Crystal record: Mg2SnZnO4 (P4/mmm)

Mg2SnZnO4 was derived from Mg3ZnO4 (Cmmm) by relaxing it anew from a structure of space group Pm-3m, then replacing 33.3% of the Mg by Sn in an ordered pattern.

How was it computed?
VASP relaxed the cell in PBEsol, with PBE PAW potentials (O, Mg, Zn, Sn_d), a 520 eV cutoff, Gaussian smearing of 0.1 eV. A copy was also relaxed with the machine-learned potential MACE-MPA-0 and PBE (GPAW).

Computing times, on virtual CPUs of a shared server
Method | k-points | One run
PBEsol (VASP) | 9×9×9 | not given
PBE (GPAW) | 9×9×9 | 2.4 min on 4 CPUs
r2SCAN (VASP) | 9×9×9 | not given
HSE06 (VASP) | 5×5×5 | not given
MACE-MPA-0 | n/a | under 1 s on 1 CPU
One run is the wall time to compute the 8-atom cell from scratch, at fixed geometry with those k-points, plus any analysis of its bands, orbitals and charges, which differs between methods.

A machine-learned potential finds that this structure, once disturbed, distorts and gains at least 161 meV per atom. The density of states is a broadened average over interpolated bands, and can be 20% or more from the value at the Fermi level itself.

What does the calculation predict?
Method | Formation energy (eV/atom) | Volume per atom (Å³) | Bulk modulus (GPa) | Density of states within 0.4 eV of E_F (states/eV per atom)
PBEsol | −1.750 | 11.59 | n/a | 0.12
MACE-MPA-0 | −1.787 | 11.85 | 138 | n/a
PBE | −1.631 | 11.97 | n/a | 0.12

It has no band gap in PBEsol.

What is known of its stability?
At 0 K, MACE-MPA-0 finds it unstable, with imaginary vibration at the zone centre (down to 145i cm⁻¹).

Where are the atoms?
The crystal is tetragonal (P4/mmm). Its primitive cell in POSCAR format:
Mg2SnZnO4
1.0
4.5341 0 0
0 4.523 0
0 0 4.523
O Sn Mg Zn
4 1 2 1
Direct
0.5 0 0
0.5 0.5 0.5
0 0 0.5
0 0.5 0
0 0.5 0.5
0.5 0 0.5
0.5 0.5 0
0 0 0